Computed properties of Mo2TaV3C4 (P-3m1)

Mo2TaV3C4 was modelled from Ti2TaV3C4 (P-3m1; itself made from Ti3C2 by substitution) by replacing Ti by Mo.

Our DFT code relaxed the cell in r2SCAN, with our DFT code's soft PAW datasets, plane waves to 500 eV, Gaussian smearing of 0.1 eV. A copy was also relaxed with the hybrid HSE06 (our DFT code) and PBEsol (our DFT code).

Computing times, on virtual CPUs of a shared AMD EPYC server
Method | k-points | One run
r2SCAN (our DFT code) | 12×12×2 | 43 s on 1 CPU
r2SCAN (VASP) | 12×12×2 | not given
PBEsol (our DFT code) | 12×12×2 | 27 s on 1 CPU
mBEEF (VASP) | 12×12×2 | not given
r2SCAN (our DFT code, second run) | 12×12×2 | 32 s on 1 CPU
HSE06 (our DFT code) | 11×11×2 | 45 s on 4 CPUs
PBEsol+DMFT (w2dynamics) | 14×14×4 | not given
One run is the wall time to compute the 10-atom cell from scratch, at fixed geometry with those k-points, plus any analysis of its bands, orbitals and charges, which differs between methods. DMFT's k-points and times are for primitive cells, which can have fewer atoms, and one run covers its bands and all the iterations of its loop.

A machine-learned potential finds that this structure, once disturbed, distorts and gains at least 133 meV per atom. The formation energy's elemental references include diamond-cubic C. HSE06 tends to make a metal's bands too wide and its moments too large, so a GGA is often nearer to measurement. The density of states is a broadened average over interpolated bands, and can be 20% or more from the value at the Fermi level itself.

The crystal is trigonal (P-3m1). Its primitive cell in JSON:
{"lattice_angstrom": [[3.0389, 0.0, 0.0], [-1.5194, 2.6317, 0.0], [0.0, 0.0, 14.3257]], "species": ["C", "C", "C", "C", "Mo", "Mo", "V", "V", "V", "Ta"], "fractional": [[0.6667, 0.3333, 0.9037], [0.3333, 0.6667, 0.4157], [0.6667, 0.3333, 0.5843], [0.3333, 0.6667, 0.0963], [0.6667, 0.3333, 0.3369], [0.3333, 0.6667, 0.6631], [0.3333, 0.6667, 0.8358], [0.6667, 0.3333, 0.1642], [0.0, 0.0, 0.5], [0.0, 0.0, 0.0]]}

Method | Formation energy (eV/atom) | Volume per atom (Å³) | Density of states at E_F (states/eV per atom) | Highest phonon at Γ (cm⁻¹)
r2SCAN | −0.335 | 11.46 | 0.53 | n/a
HSE06 | −0.331 | 11.24 | 0.39 | n/a
PBEsol | −0.286 | 11.25 | 0.61 | 691

It has no band gap in r2SCAN, and the states at the Fermi level are mainly V d and Mo d. It has none in HSE06 either. Dynamical mean-field theory (PBEsol+DMFT in w2dynamics; U = 3.2 eV and J = 0.53 eV on Mo d; U = 4.9 eV and J = 0.64 eV on V d) describes the paramagnet at 600 K. Such results depend on U and J. The paramagnet is a Fermi liquid. It has a mass enhancement of 1.2 and no large unscreened d moment.

At 0 K, PBEsol finds it unstable, with imaginary vibration at the zone centre (down to 82i cm⁻¹).